Relaxed structures: Cs3CeF6

In Cs3CeF6, every Ce atom was replaced by Al or Co. Each began in the structure of Cs3CeF6, and the atoms and the lattice relaxed within its symmetry.

Cs3CeF6 (Fm-3m), spin-polarized, unstable to distortion according to a learned potential, relaxed in PBE:
{"group": "Fm-3m", "cell": {"a": 10.305}, "sites": [["Ce", "4a", 0, 0, 0], ["Cs", "4b", 0, 0, 0.5], ["Cs", "8c", 0.25, 0.25, 0.25], ["F", "24e", 0, 0, 0.2231]]}

Cs3AlF6 (Fm-3m), relaxed in PBE:
{"group": "Fm-3m", "cell": {"a": 9.422}, "sites": [["Al", "4a", 0, 0, 0], ["Cs", "4b", 0, 0, 0.5], ["Cs", "8c", 0.25, 0.25, 0.25], ["F", "24e", 0, 0, 0.1961]]}

Cs3CoF6 (Fm-3m), spin-polarized, not the ground state, relaxed in PBE:
{"group": "Fm-3m", "cell": {"a": 9.583}, "sites": [["Co", "4a", 0, 0, 0], ["Cs", "4b", 0, 0, 0.5], ["Cs", "8c", 0.25, 0.25, 0.25], ["F", "24e", 0, 0, 0.2039]]}
